Relaxed structures: SnGeSi2O8

Biaxial strain was applied to SnGeSi2O8 in the (001) plane. Positive strain is tensile. Indices refer to the conventional cell of the ordered crystal (P1). The atoms and the rest of the lattice relaxed, so that the only stress is the imposed one.

SnGeSi2O8 (P1), relaxed in r2SCAN (VASP):
12
Lattice="-2.6784 -4.4583 0.0032 -5.2107 -0.0031 0.0043 2.8239 1.6142 -8.6218" pbc="T T T"
Sn -0.559 1.36 -8.054
O -2.682 -1.235 -8.039
O -0.227 0.618 -6.305
Si -3.116 -3.422 -4.752
O -4.521 -2.632 -4.608
O -1.92 -2.458 -4.265
O -0.437 -0.323 -3.88
Si -0.488 -1.933 -3.752
O -5.469 -2.341 -2.193
Ge -5.973 -1.7 -0.656
O -2.474 -1.382 -0.734
O -5.203 -0.215 -0.136

SnGeSi2O8 (P1), -3% biaxial strain in the (001) plane, relaxed in r2SCAN (VASP):
12
Lattice="-2.5998 -4.331 0.0488 -5.0527 -0.006 0.0431 2.8065 1.6204 -8.754" pbc="T T T"
O -2.432 -1.183 -8.145
Sn -0.465 1.309 -8.109
O -0.111 0.619 -6.341
Si -2.99 -3.255 -4.766
O -4.484 -2.645 -4.666
O -1.958 -2.111 -4.288
O -0.206 -0.22 -3.869
Si -0.459 -1.812 -3.777
O -5.29 -2.298 -2.202
O -2.452 -1.457 -0.7
Ge -5.782 -1.702 -0.644
O -5.077 -0.193 -0.091

SnGeSi2O8 (P1), -3% biaxial strain in the (001) plane, relaxed in PBE (VASP):
12
Lattice="-2.6204 -4.374 0.0378 -5.1099 0.0041 0.0321 2.8151 1.6216 -8.8518" pbc="T T T"
O -2.473 -1.198 -8.253
Sn -0.488 1.317 -8.206
O -0.141 0.62 -6.418
Si -3.032 -3.293 -4.837
O -4.532 -2.666 -4.722
O -1.977 -2.155 -4.351
O -0.23 -0.233 -3.93
Si -0.472 -1.84 -3.826
O -5.357 -2.308 -2.244
Ge -5.843 -1.706 -0.665
O -2.473 -1.464 -0.711
O -5.125 -0.185 -0.105

SnGeSi2O8 (P1), -1.5% biaxial strain in the (001) plane, relaxed in r2SCAN (VASP):
12
Lattice="-2.6399 -4.3979 0.0282 -5.1307 -0.0061 0.0253 2.8172 1.6213 -8.6918" pbc="T T T"
O -2.542 -1.222 -8.101
Sn -0.506 1.327 -8.082
O -0.164 0.619 -6.32
Si -3.056 -3.331 -4.757
O -4.513 -2.637 -4.647
O -1.952 -2.26 -4.276
O -0.315 -0.258 -3.867
Si -0.477 -1.862 -3.767
O -5.376 -2.32 -2.202
O -2.461 -1.438 -0.71
Ge -5.873 -1.713 -0.648
O -5.138 -0.216 -0.107

SnGeSi2O8 (P1), -1.5% biaxial strain in the (001) plane, relaxed in PBE (VASP):
12
Lattice="-2.6609 -4.4417 0.0189 -5.1888 0.0042 0.0161 2.8299 1.6244 -8.7891" pbc="T T T"
O -2.584 -1.235 -8.205
Sn -0.528 1.338 -8.179
O -0.193 0.622 -6.396
Si -3.095 -3.369 -4.826
O -4.556 -2.657 -4.696
O -1.965 -2.306 -4.34
O -0.336 -0.271 -3.928
Si -0.486 -1.889 -3.814
O -5.445 -2.33 -2.24
Ge -5.937 -1.717 -0.667
O -2.485 -1.444 -0.721
O -5.189 -0.208 -0.119

SnGeSi2O8 (P1), +1.5% biaxial strain in the (001) plane, relaxed in r2SCAN (VASP):
12
Lattice="-2.7202 -4.5318 -0.0087 -5.2869 -0.0062 -0.0011 2.857 1.6243 -8.5626" pbc="T T T"
O -2.821 -1.226 -7.965
Sn -0.592 1.426 -8.028
O -0.26 0.65 -6.295
Si -3.145 -3.535 -4.733
O -4.513 -2.691 -4.517
O -1.874 -2.664 -4.241
O -0.497 -0.415 -3.933
Si -0.48 -2.023 -3.735
O -5.566 -2.358 -2.16
O -2.499 -1.304 -0.758
Ge -6.086 -1.681 -0.644
O -5.279 -0.211 -0.14

SnGeSi2O8 (P1), +1.5% biaxial strain in the (001) plane, relaxed in PBE (VASP):
12
Lattice="-2.7419 -4.5769 -0.008 -5.3468 0.0043 -0.004 2.8815 1.6412 -8.6649" pbc="T T T"
O -2.849 -1.228 -8.065
Sn -0.602 1.448 -8.123
O -0.279 0.666 -6.369
Si -3.179 -3.565 -4.789
O -4.559 -2.717 -4.553
O -1.89 -2.691 -4.296
O -0.499 -0.422 -3.999
Si -0.485 -2.042 -3.782
O -5.637 -2.361 -2.193
O -2.522 -1.313 -0.763
Ge -6.152 -1.688 -0.653
O -5.333 -0.205 -0.14

SnGeSi2O8 (P1), +3% biaxial strain in the (001) plane, relaxed in r2SCAN (VASP):
12
Lattice="-2.7604 -4.5988 -0.0148 -5.365 -0.0063 0.0014 2.9031 1.635 -8.4902" pbc="T T T"
Sn -0.61 1.504 -7.985
O -2.955 -1.2 -7.864
O -0.277 0.695 -6.269
Si -3.165 -3.646 -4.693
O -4.534 -2.813 -4.4
O -1.855 -2.811 -4.203
O -0.478 -0.516 -3.983
Si -0.468 -2.118 -3.712
O -5.68 -2.378 -2.113
O -2.517 -1.209 -0.777
Ge -6.2 -1.651 -0.622
O -5.35 -0.198 -0.146

SnGeSi2O8 (P1), +3% biaxial strain in the (001) plane, relaxed in PBE (VASP):
12
Lattice="-2.7824 -4.6446 -0.0124 -5.4259 0.0044 -0.0031 2.9255 1.6565 -8.5936" pbc="T T T"
Sn -0.624 1.519 -8.08
O -2.982 -1.209 -7.97
O -0.295 0.711 -6.34
Si -3.201 -3.666 -4.748
O -4.582 -2.827 -4.443
O -1.874 -2.825 -4.26
O -0.481 -0.51 -4.043
Si -0.474 -2.126 -3.76
O -5.749 -2.378 -2.152
O -2.543 -1.229 -0.78
Ge -6.267 -1.666 -0.633
O -5.408 -0.2 -0.143

SnGeSi2O8 (P1), +3% biaxial strain in the (001) plane, other dimensions held, relaxed in r2SCAN (VASP):
12
Lattice="-2.7604 -4.5988 0.0055 -5.3651 -0.0063 0.0066 2.9119 1.6681 -8.6234" pbc="T T T"
Sn -0.599 1.499 -8.088
O -2.896 -1.211 -8.033
O -0.284 0.746 -6.343
Si -3.17 -3.603 -4.744
O -4.538 -2.774 -4.442
O -1.859 -2.771 -4.251
O -0.481 -0.475 -4.056
Si -0.473 -2.074 -3.762
O -5.684 -2.325 -2.158
O -2.519 -1.266 -0.733
Ge -6.19 -1.677 -0.627
O -5.346 -0.229 -0.12

SnGeSi2O8 (P1), +3% biaxial strain in the (001) plane, other dimensions held, relaxed in PBE (VASP):
12
Lattice="-2.7825 -4.6446 -0.001 -5.4259 0.0044 -0.0009 2.9294 1.6758 -8.7226" pbc="T T T"
Sn -0.614 1.505 -8.182
O -2.926 -1.231 -8.14
O -0.307 0.755 -6.412
Si -3.212 -3.631 -4.806
O -4.593 -2.795 -4.491
O -1.884 -2.794 -4.313
O -0.492 -0.478 -4.115
Si -0.485 -2.091 -3.813
O -5.758 -2.335 -2.201
O -2.54 -1.284 -0.738
Ge -6.253 -1.69 -0.645
O -5.397 -0.23 -0.129
